Relaxed structures: Ba4SiCl4

In Ba4SiCl4, one Ba atom in 12 (next to 4 Cl and 2 Si) was replaced by K, Cs or La. All runs used one cell of 27 atoms, in which the atoms and the lattice relaxed.

Ba4SiCl4 (C2/m), relaxed in r2SCAN:
{"group": "C2/m", "cell": {"a": 15.628, "b": 4.734, "c": 11.574, "beta": 121.84}, "sites": [["Ba", "4i", 0.0806, 0.5, 0.8903], ["Ba", "4i", 0.2073, 0, 0.2842], ["Cl", "4i", 0.1333, 0.5, 0.3902], ["Cl", "4i", 0.2034, 0, 0.8126], ["Si", "2a", 0, 0, 0]]}

Ba4SiCl4 (C2/m), relaxed in r2SCAN+D4:
{"group": "C2/m", "cell": {"a": 15.532, "b": 4.719, "c": 11.515, "beta": 121.66}, "sites": [["Ba", "4i", 0.0813, 0.5, 0.8901], ["Ba", "4i", 0.2072, 0, 0.2847], ["Cl", "4i", 0.1321, 0.5, 0.391], ["Cl", "4i", 0.2028, 0, 0.8116], ["Si", "2a", 0, 0, 0]]}

K substituting for Ba (next to 4 Cl and 2 Si) in Ba4SiCl4 (C2/m), 1 in 12, relaxed in r2SCAN:
27
Lattice="7.9523 -6.9018 0.0221 7.9523 6.9018 0.0221 -6.1651 0 9.8371" pbc="T T T"
Si 0.015 0 0.02
Ba 5.956 -4.577 1.17
K 5.861 0 1.204
Ba 5.956 4.577 1.17
Cl 3.527 -2.357 1.839
Cl 11.497 0 1.828
Cl 3.527 2.357 1.839
Ba 9.433 -2.274 2.825
Ba 1.584 0 2.801
Ba 9.433 2.274 2.825
Cl 7.641 -4.618 3.897
Cl 7.641 4.618 3.897
Cl 7.649 0 3.967
Cl 2.126 -4.583 5.988
Cl 2.115 0 5.994
Cl 2.126 4.583 5.988
Ba 0.248 -2.289 7.07
Ba 8.246 0 7.084
Ba 0.248 2.289 7.07
Cl -1.844 0 7.843
Cl 6.204 -2.283 8.069
Cl 6.204 2.283 8.069
Ba 3.819 -4.601 8.727
Ba 3.769 0 8.732
Ba 3.819 4.601 8.727
Si 1.824 -2.37 9.826
Si 1.824 2.37 9.826

K substituting for Ba (next to 4 Cl and 2 Si) in Ba4SiCl4 (C2/m), 1 in 12, relaxed in PBEsol:
27
Lattice="7.8452 -6.7765 -0.0016 7.8452 6.7765 -0.0016 -6.1111 0 9.7176" pbc="T T T"
Si 0.015 0 0.023
Ba 5.866 -4.496 1.14
Ba 5.866 4.496 1.14
K 5.788 0 1.162
Cl 3.472 -2.315 1.791
Cl 11.339 0 1.753
Cl 3.472 2.315 1.791
Ba 9.321 -2.234 2.766
Ba 1.572 0 2.767
Ba 9.321 2.234 2.766
Cl 7.541 -4.534 3.804
Cl 7.541 4.534 3.804
Cl 7.557 0 3.881
Cl 2.064 -4.497 5.917
Cl 2.051 0 5.924
Cl 2.064 4.497 5.917
Ba 0.201 -2.25 6.961
Ba 8.095 0 6.958
Ba 0.201 2.25 6.961
Cl -1.855 0 7.728
Cl 6.095 -2.24 7.954
Cl 6.095 2.24 7.954
Ba 3.746 -4.518 8.59
Ba 3.698 0 8.595
Ba 3.746 4.518 8.59
Si 1.773 -2.336 9.682
Si 1.773 2.336 9.682

K substituting for Ba (next to 4 Cl and 2 Si) in Ba4SiCl4 (C2/m), 1 in 12, relaxed in r2SCAN+D4:
27
Lattice="7.9128 -6.8741 0.0308 7.9128 6.8741 0.0308 -6.1237 0 9.7974" pbc="T T T"
Si 0.014 0 0.02
Ba 5.917 -4.558 1.177
K 5.821 0 1.21
Ba 5.917 4.558 1.177
Cl 3.514 -2.345 1.843
Cl 11.443 0 1.841
Cl 3.514 2.345 1.843
Ba 9.383 -2.264 2.83
Ba 1.575 0 2.798
Ba 9.383 2.264 2.83
Cl 7.585 -4.599 3.901
Cl 7.585 4.599 3.901
Cl 7.586 0 3.966
Cl 2.146 -4.564 5.962
Cl 2.133 0 5.969
Cl 2.146 4.564 5.962
Ba 0.26 -2.28 7.042
Ba 0.26 2.28 7.042
Ba 8.219 0 7.065
Cl -1.825 0 7.81
Cl 6.181 -2.273 8.042
Cl 6.181 2.273 8.042
Ba 3.819 -4.582 8.7
Ba 3.773 0 8.701
Ba 3.819 4.582 8.7
Si 1.825 -2.358 9.795
Si 1.825 2.358 9.795

Cs substituting for Ba (next to 4 Cl and 2 Si) in Ba4SiCl4 (C2/m), 1 in 12, relaxed in r2SCAN:
27
Lattice="8.0584 -6.9524 0.1039 8.0584 6.9524 0.1039 -6.1465 0 9.7617" pbc="T T T"
Si 0.061 0 0.03
Ba 6.082 -4.633 1.236
Ba 6.082 4.633 1.236
Cs 5.756 0 1.453
Cl 3.479 -2.515 1.844
Cl 3.479 2.515 1.844
Cl 11.651 0 1.893
Ba 1.612 0 2.798
Ba 9.556 -2.264 2.903
Ba 9.556 2.264 2.903
Cl 7.797 -4.648 3.968
Cl 7.797 4.648 3.968
Cl 7.844 0 4.152
Cl 2.223 -4.617 5.989
Cl 2.22 0 5.983
Cl 2.223 4.617 5.989
Ba 0.365 -2.307 7.063
Ba 0.365 2.307 7.063
Ba 8.482 0 7.213
Cl -1.77 0 7.749
Cl 6.421 -2.297 8.153
Cl 6.421 2.297 8.153
Ba 3.965 -4.621 8.716
Ba 3.912 0 8.729
Ba 3.965 4.621 8.716
Si 1.962 -2.389 9.812
Si 1.962 2.389 9.812

Cs substituting for Ba (next to 4 Cl and 2 Si) in Ba4SiCl4 (C2/m), 1 in 12, relaxed in PBEsol:
27
Lattice="7.9471 -6.8198 0.0656 7.9471 6.8198 0.0656 -6.1067 0 9.6581" pbc="T T T"
Si 0.055 0 0.031
Ba 5.989 -4.545 1.194
Ba 5.989 4.545 1.194
Cs 5.689 0 1.393
Cl 3.428 -2.459 1.787
Cl 11.492 0 1.805
Cl 3.428 2.459 1.787
Ba 9.441 -2.222 2.829
Ba 1.602 0 2.761
Ba 9.441 2.222 2.829
Cl 7.691 -4.56 3.858
Cl 7.691 4.56 3.858
Cl 7.735 0 4.042
Cl 2.143 -4.528 5.921
Cl 2.143 0 5.915
Cl 2.143 4.528 5.921
Ba 0.3 -2.263 6.958
Ba 0.3 2.263 6.958
Ba 8.302 0 7.071
Cl -1.795 0 7.658
Cl 6.288 -2.256 8.027
Cl 6.288 2.256 8.027
Ba 3.869 -4.535 8.58
Ba 3.826 0 8.592
Ba 3.869 4.535 8.58
Si 1.892 -2.345 9.673
Si 1.892 2.345 9.673

Cs substituting for Ba (next to 4 Cl and 2 Si) in Ba4SiCl4 (C2/m), 1 in 12, relaxed in r2SCAN+D4:
27
Lattice="8.0224 -6.9232 0.1303 8.0224 6.9232 0.1303 -6.0863 0 9.7011" pbc="T T T"
Si 0.063 0 0.032
Ba 6.047 -4.615 1.264
Ba 6.047 4.615 1.264
Cs 5.722 0 1.474
Cl 3.466 -2.512 1.846
Cl 3.466 2.512 1.846
Cl 11.604 0 1.924
Ba 1.612 0 2.792
Ba 9.508 -2.249 2.925
Ba 9.508 2.249 2.925
Cl 7.752 -4.63 3.989
Cl 7.752 4.63 3.989
Cl 7.783 0 4.176
Cl 2.261 -4.599 5.957
Cl 2.258 0 5.953
Cl 2.261 4.599 5.957
Ba 0.396 -2.298 7.033
Ba 0.396 2.298 7.033
Ba 8.48 0 7.214
Cl -1.732 0 7.708
Cl 6.421 -2.285 8.14
Cl 6.421 2.285 8.14
Ba 3.987 -4.599 8.685
Ba 3.939 0 8.693
Ba 3.987 4.599 8.685
Si 1.984 -2.376 9.778
Si 1.984 2.376 9.778

La substituting for Ba (next to 4 Cl and 2 Si) in Ba4SiCl4 (C2/m), 1 in 12, relaxed in r2SCAN:
27
Lattice="7.6027 -7.0003 -0.1249 7.6027 7.0003 -0.1249 -6.0752 0 9.9622" pbc="T T T"
Si 7.547 -2.217 -0.086
Si 7.547 2.217 -0.086
La 5.898 0 0.803
Ba 5.619 -4.651 0.946
Ba 5.619 4.651 0.946
Cl 3.459 -2.279 1.846
Cl 11.024 0 1.792
Cl 3.459 2.279 1.846
Ba 9.039 -2.343 2.71
Ba 9.039 2.343 2.71
Ba 1.449 0 2.802
Cl 7.092 0 3.578
Cl 7.178 -4.671 3.728
Cl 7.178 4.671 3.728
Cl 1.936 -4.669 5.996
Cl 1.959 0 5.987
Cl 1.936 4.669 5.996
Ba 7.665 0 6.871
Ba 0.093 -2.319 7.014
Ba 0.093 2.319 7.014
Cl 5.694 -2.366 7.817
Cl 5.694 2.366 7.817
Cl -1.822 0 8.15
Ba 3.449 -4.676 8.81
Ba 3.53 0 8.766
Ba 3.449 4.676 8.81
Si 9.073 0 9.697

La substituting for Ba (next to 4 Cl and 2 Si) in Ba4SiCl4 (C2/m), 1 in 12, relaxed in PBEsol:
27
Lattice="7.4522 -6.8887 -0.1379 7.4522 6.8887 -0.1379 -5.9741 0 9.8339" pbc="T T T"
Si 7.395 -2.186 -0.097
Si 7.395 2.186 -0.097
La 5.734 0 0.795
Ba 5.487 -4.576 0.919
Ba 5.487 4.576 0.919
Cl 10.802 0 1.744
Cl 3.412 -2.219 1.808
Cl 3.412 2.219 1.808
Ba 8.868 -2.311 2.661
Ba 8.868 2.311 2.661
Ba 1.425 0 2.773
Cl 6.951 0 3.493
Cl 7.03 -4.597 3.649
Cl 7.03 4.597 3.649
Cl 1.884 -4.596 5.92
Cl 1.904 0 5.916
Cl 1.884 4.596 5.92
Ba 7.483 0 6.744
Ba 0.066 -2.284 6.908
Ba 0.066 2.284 6.908
Cl 5.561 -2.326 7.697
Cl 5.561 2.326 7.697
Cl -1.8 0 8.043
Ba 3.452 0 8.646
Ba 3.384 -4.603 8.678
Ba 3.384 4.603 8.678
Si 8.873 0 9.541

La substituting for Ba (next to 4 Cl and 2 Si) in Ba4SiCl4 (C2/m), 1 in 12, relaxed in r2SCAN+D4:
27
Lattice="7.5153 -6.9852 -0.1428 7.5153 6.9852 -0.1428 -6.0288 0 9.9605" pbc="T T T"
Si 7.46 -2.213 -0.101
Si 7.46 2.213 -0.101
La 5.804 0 0.785
Ba 5.532 -4.64 0.916
Ba 5.532 4.64 0.916
Cl 10.904 0 1.799
Cl 3.433 -2.26 1.86
Cl 3.433 2.26 1.86
Ba 8.932 -2.344 2.698
Ba 8.932 2.344 2.698
Ba 1.42 0 2.807
Cl 6.983 0 3.557
Cl 7.058 -4.661 3.705
Cl 7.058 4.661 3.705
Cl 1.926 -4.657 5.983
Cl 1.952 0 5.975
Cl 1.926 4.657 5.983
Ba 7.556 0 6.822
Ba 0.077 -2.312 6.991
Ba 0.077 2.312 6.991
Cl 5.597 -2.364 7.756
Cl 5.597 2.364 7.756
Cl -1.835 0 8.113
Ba 3.406 -4.668 8.798
Ba 3.489 0 8.761
Ba 3.406 4.668 8.798
Si 8.939 0 9.657
